Crystal record: VMn2Si2P10 (C2/c)

The starting structure is that of NbMn2P12 (C2/c), with the P on one of its sites replaced by Si, and Nb replaced by V.

Method
VASP relaxed the atoms and the lattice in PBE, with PBE PAW potentials (Si, P, V_pv, Mn_pv), a 520 eV cutoff, Gaussian smearing of 0.1 eV and 5×5×3 k-points along the computed cell's own vectors. The spins are collinear and spin–orbit coupling is left out, so no moment has an orbital part. An atom's moment is the part within a sphere round it, so the atoms' moments needn't add up to the cell's. In a test, such moments on V to Ni lay typically 0.2 to 0.4 μB from measured ordered moments. In a test, a search of spin orders like the one below ended with antiparallel spins for three in four known antiferromagnets, and with parallel ones for seven in eight ferromagnets.

Computing times, on virtual CPUs of a shared Intel Xeon server
Method | k-points | Work | Runs | Total CPU time
PBE (VASP) | 5×5×3 | 1 cell of 30 atoms, relaxed | 7 | 13 h
A total includes any relaxation, mostly from another method's geometry, and further runs for band edges, spin states, other properties or references, whose cells and meshes can differ.

The PBE formation energy is against the pure elements, each relaxed by the same method, and has no fitted corrections. In a test on known compounds, such values lay typically 0.05 eV per atom from measured enthalpies, and over 0.18 in one case of ten. It doesn't show whether the crystal is stable against other compounds.

Structure
The crystal is monoclinic (C2/c). Its 30-atom cell in POSCAR format:
VMn2Si2P10
1.0
7.9863 -2.9041 0.0738
7.9863 2.9041 0.0738
-4.4934 0 9.506
Si P V Mn
4 20 2 4
Direct
0.9245 0.0032 0.0826
0.9968 0.0755 0.4174
0.0755 0.9968 0.9174
0.0032 0.9245 0.5826
0.9512 0.5917 0.921
0.4083 0.0488 0.579
0.0488 0.4083 0.079
0.5917 0.9512 0.421
0.3007 0.5803 0.8327
0.4197 0.6993 0.6673
0.3271 0.9701 0.2367
0.0299 0.6729 0.2633
0.6729 0.0299 0.7633
0.9701 0.3271 0.7367
0.4379 0.3316 0.4948
0.6684 0.5621 0.0052
0.5621 0.6684 0.5052
0.3316 0.4379 0.9948
0.6529 0.9988 0.1681
0.0012 0.3471 0.3319
0.3471 0.0012 0.8319
0.9988 0.6529 0.6681
0.5803 0.3007 0.3327
0.6993 0.4197 0.1673
0.6853 0.3147 0.75
0.3147 0.6853 0.25
0.9923 0.3804 0.5481
0.6196 0.0077 0.9519
0.0077 0.6196 0.4519
0.3804 0.9923 0.0481

Spin moments in μB, in the same order of atoms:
PBE: 0.02 0.02 −0.01 −0.01 0.00 0.00 0.00 0.00 −0.02 −0.02 0.00 0.00 −0.02 −0.02 −0.02 −0.02 0.00 0.00 −0.03 −0.03 −0.02 −0.02 0.02 0.02 0.80 −0.67 0.89 0.89 0.82 0.82

Results
Net spin moment of the 30-atom cell: PBE gives 3.47 μB
Formation energy: PBE gives −0.284 eV/atom
Volume: PBE gives 14.76 Å³ per atom

In PBE the state given has antiparallel spins that don't cancel, and no gap or one of under 0.1 eV. Its spins started with sizes of 2.5 μB on V and 4 μB on Mn. The crystal was first relaxed from a start with parallel spins, and two other patterns of signs were then tried at that geometry. The lower lay 6 meV per atom of Mn or V below the first state, so it was relaxed in its turn and is the one given. The first had parallel spins, with a net moment of 5.29 μB for this cell. So small a difference leaves the true order open. The relaxation kept the symmetry of the atoms and their starting spins. Any distortions of under 0.02 Å were then averaged out.